Relaxed structures: HfTiV4H8

Hydrostatic pressure was applied to HfTiV4H8. The atoms and the lattice relaxed at each pressure.

HfTiV4H8 (I-4), at 4 GPa, relaxed in r2SCAN (VASP):
{"group": "I-4", "cell": {"a": 5.256, "c": 7.725}, "sites": [["H", "8g", 0.1709, 0.6746, 0.9349], ["H", "8g", 0.1743, 0.8079, 0.6899], ["Hf", "2b", 0, 0, 0.5], ["Ti", "2d", 0, 0.5, 0.75], ["V", "8g", 0.0008, 0.2503, 0.126]]}

HfTiV4H8 (I-4), at 4 GPa, relaxed in PBE (VASP):
{"group": "I-4", "cell": {"a": 5.278, "c": 7.751}, "sites": [["H", "8g", 0.1703, 0.6741, 0.9347], ["H", "8g", 0.1744, 0.8065, 0.6901], ["Hf", "2b", 0, 0, 0.5], ["Ti", "2d", 0, 0.5, 0.75], ["V", "8g", 0.0012, 0.2505, 0.1261]]}

HfTiV4H8 (I-4), at 8 GPa, relaxed in r2SCAN (VASP):
{"group": "I-4", "cell": {"a": 5.221, "c": 7.673}, "sites": [["H", "8g", 0.1706, 0.6739, 0.9346], ["H", "8g", 0.1739, 0.8073, 0.6898], ["Hf", "2b", 0, 0, 0.5], ["Ti", "2d", 0, 0.5, 0.75], ["V", "8g", 0.0009, 0.2503, 0.126]]}

HfTiV4H8 (I-4), at 8 GPa, relaxed in PBE (VASP):
{"group": "I-4", "cell": {"a": 5.241, "c": 7.695}, "sites": [["H", "8g", 0.17, 0.6733, 0.9344], ["H", "8g", 0.1739, 0.8059, 0.69], ["Hf", "2b", 0, 0, 0.5], ["Ti", "2d", 0, 0.5, 0.75], ["V", "8g", 0.0014, 0.2504, 0.1261]]}

HfTiV4H8 (I-4), at 16 GPa, relaxed in r2SCAN (VASP):
{"group": "I-4", "cell": {"a": 5.159, "c": 7.581}, "sites": [["H", "8g", 0.1701, 0.6725, 0.9342], ["H", "8g", 0.1732, 0.8064, 0.6897], ["Hf", "2b", 0, 0, 0.5], ["Ti", "2d", 0, 0.5, 0.75], ["V", "8g", 0.0012, 0.2501, 0.126]]}

HfTiV4H8 (I-4), at 16 GPa, relaxed in PBE (VASP):
{"group": "I-4", "cell": {"a": 5.175, "c": 7.6}, "sites": [["H", "8g", 0.1695, 0.6719, 0.934], ["H", "8g", 0.1732, 0.805, 0.6898], ["Hf", "2b", 0, 0, 0.5], ["Ti", "2d", 0, 0.5, 0.75], ["V", "8g", 0.0016, 0.2503, 0.1261]]}
